Computed properties of In2Al2SeS3 (Cm)

This crystal was built from InAlS2 (C2/m) by replacing 25% of the S by Se in an ordered pattern.

VASP relaxed the cell in r2SCAN, with PBE PAW potentials (Al, S, Se, In_d), a 450 eV cutoff, Gaussian smearing of 0.1 eV. That geometry also served for MGGAC (VASP). A copy was also relaxed with PBEsol (VASP) and the machine-learned potential SevenNet-0.

Computing times, on virtual CPUs of a shared Intel Xeon server
Method | k-points | One run
r2SCAN (VASP) | 7×7×6 | not given
r2SCAN (GPAW) | 7×7×6 | 4.6 min on 8 CPUs
PBEsol (VASP) | 7×7×6 | not given
MGGAC (VASP) | 7×7×6 | not given
HSE06 (VASP) | 6×6×6 | not given
SevenNet-0 | n/a | under 1 s on 1 CPU
One run is the wall time to compute the 8-atom cell from scratch, at fixed geometry with those k-points, plus any analysis of its bands, orbitals and charges, which differs between methods. HSE06 (VASP) takes its exact exchange from every second k-point along each axis.

The formation energy's elemental references include the S8 molecule. MGGAC is a meta-GGA whose exchange comes from a model hole and depends on the kinetic energy density alone. The density of states is a broadened average over interpolated bands, and can be 20% or more from the value at the Fermi level itself.

The crystal is monoclinic (Cm). Its primitive cell in POSCAR format:
In2Al2SeS3
1.0
5.3943 -2.9086 -0.0243
5.3943 2.9086 -0.0243
-0.415 0 6.8111
Al Se S In
2 1 3 2
Direct
0.7428 0.2538 0.0048
0.2538 0.7428 0.0048
0.0118 0.0118 0.7325
0.985 0.985 0.2499
0.3389 0.3389 0.9528
0.6572 0.6572 0.0549
0.2404 0.2404 0.5583
0.7701 0.7701 0.4419

Method | Band gap (eV) | Formation energy (eV/atom) | Volume per atom (Å³) | Density of states within 0.4 eV of E_F (states/eV per atom)
r2SCAN | 0.00 | −0.921 | 26.71 | 0.07
PBEsol | 0.00 | −0.734 | 25.87 | 0.08
SevenNet-0 | n/a | −0.778 | 28.51 | n/a
MGGAC | 0.29 | n/a | n/a | n/a

It has no band gap in r2SCAN, and the states at the Fermi level are mainly In p and In s. It has none in HSE06 either.

At 0 K, SevenNet-0 finds almost no stiffness against one strain.